Crystal record: Pb2SbTaO6 (P4/mmm)

This crystal was built from Sr2BiTaO6 (P4/mmm; itself made from SrTiO3 by substitution) by replacing Sr by Pb, then replacing Bi by Sb.

We optimised the atoms and lattice with plane-wave PBE in VASP, keeping the symmetry. For comparison we relaxed it with the machine-learned potential MACE-MPA-0.

Computing times, on virtual CPUs of a shared server
Method | k-points | One run
PBE (VASP) | 8×8×4 | 3.3 min on 1 CPU
r2SCAN (VASP) | 8×8×4 | 3.9 min on 2 CPUs
MACE-MPA-0 | n/a | under 1 s on 1 CPU
One run is the wall time to compute the 10-atom cell from scratch, at fixed geometry with those k-points, plus any analysis of its bands, orbitals and charges, which differs between methods.

A machine-learned potential finds that this structure, once disturbed, distorts and gains at least 158 meV per atom. The density of states is a broadened average over interpolated bands, and can be 20% or more from the value at the Fermi level itself.

Method | Formation energy (eV/atom) | Volume per atom (Å³) | Density of states at E_F (states/eV per atom)
PBE | −1.608 | 14.72 | 0.19
MACE-MPA-0 | −1.776 | 14.84 | n/a

It has no band gap in PBE, and the states at the Fermi level are mainly Pb p, Ta d and O p.

At 0 K, MACE-MPA-0 finds it unstable, with imaginary vibration at the zone centre (down to 174i cm⁻¹).

data_Pb2SbTaO6
_symmetry_space_group_name_H-M 'P4/mmm'
_symmetry_Int_Tables_number 123
_cell_length_a 4.172
_cell_length_b 4.172
_cell_length_c 8.455
_cell_angle_alpha 90
_cell_angle_beta 90
_cell_angle_gamma 90
loop_
_atom_site_label
_atom_site_fract_x
_atom_site_fract_y
_atom_site_fract_z
O1 0 0.5 0
O2 0.5 0.5 0.2669
O3 0 0.5 0.5
Pb1 0 0 0.2427
Ta1 0.5 0.5 0.5
Sb1 0.5 0.5 0